Computed properties of Sc3ZrNi2 (P4/mmm)

Sc3ZrNi2 was derived from Sc3ZrPd2 (P4/mmm) by replacing Pd by Ni.

How was it computed?
The geometry is from r2SCAN (500 eV cutoff) under symmetry constraints. Values from the hybrid HSE06, PBEsol and the machine-learned potential MACE-MPA-0 follow a separate relaxation.

Computing times, on virtual CPUs of a shared AMD EPYC server
Method | k-points | One run
r2SCAN | 11×11×3 | 34 s on 1 CPU
PBEsol | 11×11×3 | 18 s on 1 CPU
r2SCAN (second run) | 11×11×3 | 19 s on 1 CPU
HSE06 | 9×9×3 | 28 s on 4 CPUs
MACE-MPA-0 | n/a | under 1 s on 1 CPU
PBEsol+DMFT (w2dynamics) | 14×14×4 | not given
One run is the wall time to compute the 6-atom cell from scratch, at fixed geometry with those k-points, plus any analysis of its bands, orbitals and charges, which differs between methods. DMFT's k-points and times are for primitive cells, which can have fewer atoms, and one run covers its bands and all the iterations of its loop.

The properties listed below are for a state with no moment on Ni. HSE06 tends to make a metal's bands too wide and its moments too large, so a GGA is often nearer to measurement. The density of states is a broadened average over interpolated bands, and can be 20% or more from the value at the Fermi level itself.

Where are the atoms?
The crystal is tetragonal (P4/mmm). Its primitive cell in POSCAR format:
Sc3ZrNi2
1.0
3.1693 0 0
0 3.1693 0
0 0 10.9282
Sc Zr Ni
3 1 2
Direct
0 0 0
0 0 0.2849
0 0 0.7151
0.5 0.5 0.5
0.5 0.5 0.1416
0.5 0.5 0.8584

What does the calculation predict?
Property | r2SCAN | HSE06 | PBEsol | MACE-MPA-0
Formation energy (eV/atom) | −0.303 | −0.310 | −0.319 | −0.323
Volume per atom (Å³) | 18.29 | 18.42 | 17.66 | 18.21
Bulk modulus (GPa) | n/a | n/a | 96 | 81
Density of states at E_F (states/eV per atom) | 1.02 | 0.73 | 1.05 | n/a
Shear modulus (GPa) | n/a | n/a | 36 | 39
Debye temperature from elasticity (K) | n/a | n/a | 331 | 344
Highest phonon at Γ (cm⁻¹) | n/a | n/a | 255 | 205

It has no band gap in r2SCAN, and the states at the Fermi level are mainly Sc d and Zr d. It has none in HSE06 either. Dynamical mean-field theory (PBEsol+DMFT in w2dynamics; U = 8.5 eV and J = 0.93 eV on Ni d) describes the paramagnet at 600 K. Such results depend on U and J. The paramagnet is a Fermi liquid. It has a mass enhancement of 1.1 and no large unscreened d moment.

What is known of its stability?
At 0 K, PBEsol finds no imaginary vibration at the zone centre.